Relaxed structures: Y3Rh2Ag

Biaxial strain was applied to Y3Rh2Ag in the (001) plane. Positive strain is tensile. Indices refer to the conventional cell of the ordered crystal (P4/mmm). The atoms and the rest of the lattice relaxed, so that the only stress is the imposed one.

Y3Rh2Ag (P4/mmm), relaxed in PBEsol (our DFT code):
{"group": "P4/mmm", "cell": {"a": 3.412, "c": 10.613}, "sites": [["Ag", "1d", 0.5, 0.5, 0.5], ["Rh", "2h", 0.5, 0.5, 0.1612], ["Y", "1a", 0, 0, 0], ["Y", "2g", 0, 0, 0.3161]]}

Y3Rh2Ag (P4/mmm), relaxed in SOGGA (VASP):
{"group": "P4/mmm", "cell": {"a": 3.397, "c": 10.597}, "sites": [["Ag", "1d", 0.5, 0.5, 0.5], ["Rh", "2h", 0.5, 0.5, 0.1609], ["Y", "1a", 0, 0, 0], ["Y", "2g", 0, 0, 0.3164]]}

Y3Rh2Ag (P4/mmm), relaxed in WC (GPAW):
{"group": "P4/mmm", "cell": {"a": 3.419, "c": 10.597}, "sites": [["Ag", "1d", 0.5, 0.5, 0.5], ["Rh", "2h", 0.5, 0.5, 0.1617], ["Y", "1a", 0, 0, 0], ["Y", "2g", 0, 0, 0.3169]]}

Y3Rh2Ag (P4/mmm), relaxed in HSE06 (our DFT code):
{"group": "P4/mmm", "cell": {"a": 3.428, "c": 10.897}, "sites": [["Ag", "1d", 0.5, 0.5, 0.5], ["Rh", "2h", 0.5, 0.5, 0.1601], ["Y", "1a", 0, 0, 0], ["Y", "2g", 0, 0, 0.3107]]}

Y3Rh2Ag (P4/mmm), -1.5% biaxial strain in the (001) plane, relaxed in PBEsol (our DFT code):
{"group": "P4/mmm", "cell": {"a": 3.361, "c": 10.79}, "sites": [["Ag", "1d", 0.5, 0.5, 0.5], ["Rh", "2h", 0.5, 0.5, 0.1606], ["Y", "1a", 0, 0, 0], ["Y", "2g", 0, 0, 0.3153]]}

Y3Rh2Ag (P4/mmm), -1.5% biaxial strain in the (001) plane, relaxed in WC (GPAW):
{"group": "P4/mmm", "cell": {"a": 3.368, "c": 10.776}, "sites": [["Ag", "1d", 0.5, 0.5, 0.5], ["Rh", "2h", 0.5, 0.5, 0.1611], ["Y", "1a", 0, 0, 0], ["Y", "2g", 0, 0, 0.3162]]}

Y3Rh2Ag (P4/mmm), -1.5% biaxial strain in the (001) plane, relaxed in r2SCAN (our DFT code):
{"group": "P4/mmm", "cell": {"a": 3.395, "c": 10.905}, "sites": [["Ag", "1d", 0.5, 0.5, 0.5], ["Rh", "2h", 0.5, 0.5, 0.1606], ["Y", "1a", 0, 0, 0], ["Y", "2g", 0, 0, 0.3148]]}

Y3Rh2Ag (P4/mmm), -1.5% biaxial strain in the (001) plane, relaxed in HSE06 (our DFT code):
{"group": "P4/mmm", "cell": {"a": 3.377, "c": 11.086}, "sites": [["Ag", "1d", 0.5, 0.5, 0.5], ["Rh", "2h", 0.5, 0.5, 0.1592], ["Y", "1a", 0, 0, 0], ["Y", "2g", 0, 0, 0.3095]]}

Y3Rh2Ag (P4/mmm), -0.75% biaxial strain in the (001) plane, relaxed in PBEsol (our DFT code):
{"group": "P4/mmm", "cell": {"a": 3.386, "c": 10.702}, "sites": [["Ag", "1d", 0.5, 0.5, 0.5], ["Rh", "2h", 0.5, 0.5, 0.1609], ["Y", "1a", 0, 0, 0], ["Y", "2g", 0, 0, 0.3156]]}

Y3Rh2Ag (P4/mmm), -0.75% biaxial strain in the (001) plane, relaxed in WC (GPAW):
{"group": "P4/mmm", "cell": {"a": 3.393, "c": 10.691}, "sites": [["Ag", "1d", 0.5, 0.5, 0.5], ["Rh", "2h", 0.5, 0.5, 0.1614], ["Y", "1a", 0, 0, 0], ["Y", "2g", 0, 0, 0.3165]]}

Y3Rh2Ag (P4/mmm), -0.75% biaxial strain in the (001) plane, relaxed in r2SCAN (our DFT code):
{"group": "P4/mmm", "cell": {"a": 3.421, "c": 10.82}, "sites": [["Ag", "1d", 0.5, 0.5, 0.5], ["Rh", "2h", 0.5, 0.5, 0.1608], ["Y", "1a", 0, 0, 0], ["Y", "2g", 0, 0, 0.3151]]}

Y3Rh2Ag (P4/mmm), -0.75% biaxial strain in the (001) plane, relaxed in HSE06 (our DFT code):
{"group": "P4/mmm", "cell": {"a": 3.402, "c": 10.959}, "sites": [["Ag", "1d", 0.5, 0.5, 0.5], ["Rh", "2h", 0.5, 0.5, 0.1599], ["Y", "1a", 0, 0, 0], ["Y", "2g", 0, 0, 0.3106]]}

Y3Rh2Ag (P4/mmm), +0.75% biaxial strain in the (001) plane, relaxed in PBEsol (our DFT code):
{"group": "P4/mmm", "cell": {"a": 3.437, "c": 10.51}, "sites": [["Ag", "1d", 0.5, 0.5, 0.5], ["Rh", "2h", 0.5, 0.5, 0.1617], ["Y", "1a", 0, 0, 0], ["Y", "2g", 0, 0, 0.3167]]}

Y3Rh2Ag (P4/mmm), +0.75% biaxial strain in the (001) plane, relaxed in WC (GPAW):
{"group": "P4/mmm", "cell": {"a": 3.445, "c": 10.493}, "sites": [["Ag", "1d", 0.5, 0.5, 0.5], ["Rh", "2h", 0.5, 0.5, 0.1622], ["Y", "1a", 0, 0, 0], ["Y", "2g", 0, 0, 0.3175]]}

Y3Rh2Ag (P4/mmm), +0.75% biaxial strain in the (001) plane, relaxed in r2SCAN (our DFT code):
{"group": "P4/mmm", "cell": {"a": 3.472, "c": 10.632}, "sites": [["Ag", "1d", 0.5, 0.5, 0.5], ["Rh", "2h", 0.5, 0.5, 0.1614], ["Y", "1a", 0, 0, 0], ["Y", "2g", 0, 0, 0.3162]]}

Y3Rh2Ag (P4/mmm), +0.75% biaxial strain in the (001) plane, relaxed in HSE06 (our DFT code):
{"group": "P4/mmm", "cell": {"a": 3.454, "c": 10.838}, "sites": [["Ag", "1d", 0.5, 0.5, 0.5], ["Rh", "2h", 0.5, 0.5, 0.1603], ["Y", "1a", 0, 0, 0], ["Y", "2g", 0, 0, 0.3108]]}

Y3Rh2Ag (P4/mmm), +1.5% biaxial strain in the (001) plane, relaxed in PBEsol (our DFT code):
{"group": "P4/mmm", "cell": {"a": 3.463, "c": 10.405}, "sites": [["Ag", "1d", 0.5, 0.5, 0.5], ["Rh", "2h", 0.5, 0.5, 0.1621], ["Y", "1a", 0, 0, 0], ["Y", "2g", 0, 0, 0.3174]]}

Y3Rh2Ag (P4/mmm), +1.5% biaxial strain in the (001) plane, relaxed in SOGGA (VASP):
{"group": "P4/mmm", "cell": {"a": 3.448, "c": 10.389}, "sites": [["Ag", "1d", 0.5, 0.5, 0.5], ["Rh", "2h", 0.5, 0.5, 0.1617], ["Y", "1a", 0, 0, 0], ["Y", "2g", 0, 0, 0.3176]]}

Y3Rh2Ag (P4/mmm), +1.5% biaxial strain in the (001) plane, relaxed in WC (GPAW):
{"group": "P4/mmm", "cell": {"a": 3.47, "c": 10.392}, "sites": [["Ag", "1d", 0.5, 0.5, 0.5], ["Rh", "2h", 0.5, 0.5, 0.1626], ["Y", "1a", 0, 0, 0], ["Y", "2g", 0, 0, 0.3181]]}

Y3Rh2Ag (P4/mmm), +1.5% biaxial strain in the (001) plane, relaxed in r2SCAN (our DFT code):
{"group": "P4/mmm", "cell": {"a": 3.498, "c": 10.524}, "sites": [["Ag", "1d", 0.5, 0.5, 0.5], ["Rh", "2h", 0.5, 0.5, 0.1619], ["Y", "1a", 0, 0, 0], ["Y", "2g", 0, 0, 0.3169]]}

Y3Rh2Ag (P4/mmm), +1.5% biaxial strain in the (001) plane, relaxed in HSE06 (our DFT code):
{"group": "P4/mmm", "cell": {"a": 3.479, "c": 10.774}, "sites": [["Ag", "1d", 0.5, 0.5, 0.5], ["Rh", "2h", 0.5, 0.5, 0.1606], ["Y", "1a", 0, 0, 0], ["Y", "2g", 0, 0, 0.3109]]}

Y3Rh2Ag (P4/mmm), +1.5% biaxial strain in the (001) plane, other dimensions held, relaxed in PBEsol (our DFT code):
{"group": "P4/mmm", "cell": {"a": 3.463, "c": 10.613}, "sites": [["Ag", "1d", 0.5, 0.5, 0.5], ["Rh", "2h", 0.5, 0.5, 0.1615], ["Y", "1a", 0, 0, 0], ["Y", "2g", 0, 0, 0.3154]]}

Y3Rh2Ag (P4/mmm), +1.5% biaxial strain in the (001) plane, other dimensions held, relaxed in WC (GPAW):
{"group": "P4/mmm", "cell": {"a": 3.47, "c": 10.602}, "sites": [["Ag", "1d", 0.5, 0.5, 0.5], ["Rh", "2h", 0.5, 0.5, 0.162], ["Y", "1a", 0, 0, 0], ["Y", "2g", 0, 0, 0.3162]]}

Y3Rh2Ag (P4/mmm), +1.5% biaxial strain in the (001) plane, other dimensions held, relaxed in r2SCAN (our DFT code):
{"group": "P4/mmm", "cell": {"a": 3.498, "c": 10.733}, "sites": [["Ag", "1d", 0.5, 0.5, 0.5], ["Rh", "2h", 0.5, 0.5, 0.1613], ["Y", "1a", 0, 0, 0], ["Y", "2g", 0, 0, 0.3148]]}

Y3Rh2Ag (P4/mmm), +1.5% biaxial strain in the (001) plane, other dimensions held, relaxed in HSE06 (our DFT code):
{"group": "P4/mmm", "cell": {"a": 3.479, "c": 10.897}, "sites": [["Ag", "1d", 0.5, 0.5, 0.5], ["Rh", "2h", 0.5, 0.5, 0.1602], ["Y", "1a", 0, 0, 0], ["Y", "2g", 0, 0, 0.3093]]}
